Monoclinic W2V2SeTe7 from first principles

This crystal was modelled from W2Mo2SeTe7 (Pm; itself made from MoTe2 by substitution) by replacing Mo by V.

The geometry is from rev-vdW-DF2 (VASP, 500 eV cutoff) under symmetry constraints.

Computing times, on virtual CPUs of a shared server
Method | k-points | One run
rev-vdW-DF2 (VASP) | 5×9×3 | 2.8 min on 8 CPUs
One run is the wall time to compute the 12-atom cell from scratch, at fixed geometry with those k-points, plus any analysis of its bands, orbitals and charges, which differs between methods.

The density of states is a broadened average over interpolated bands, and can be 20% or more from the value at the Fermi level itself.

data_W2V2SeTe7
_symmetry_space_group_name_H-M 'Pm'
_symmetry_Int_Tables_number 6
_cell_length_a 6.34
_cell_length_b 3.463
_cell_length_c 13.219
_cell_angle_alpha 90
_cell_angle_beta 92.03
_cell_angle_gamma 90
loop_
_atom_site_label
_atom_site_fract_x
_atom_site_fract_y
_atom_site_fract_z
Se1 0.5374 0.5 0.3597
V1 0.6341 0 0.4871
V2 0.8608 0.5 0.9953
Te1 0.3959 0 0.6513
Te2 0.6229 0 0.108
Te3 0.465 0.5 0.8969
Te4 0.1265 0.5 0.1574
Te5 0.9435 0 0.8477
Te6 0.0203 0 0.3883
Te7 0.8913 0.5 0.5976
W1 0.284 0.5 0.5021
W2 0.2182 0 0.0087

Property | rev-vdW-DF2
Formation energy (eV/atom) | −0.245
Volume per atom (Å³) | 24.17
Density of states within 0.4 eV of E_F (states/eV per atom) | 0.47

It has no band gap in rev-vdW-DF2, and the states at the Fermi level are mainly V d, Te p and W d.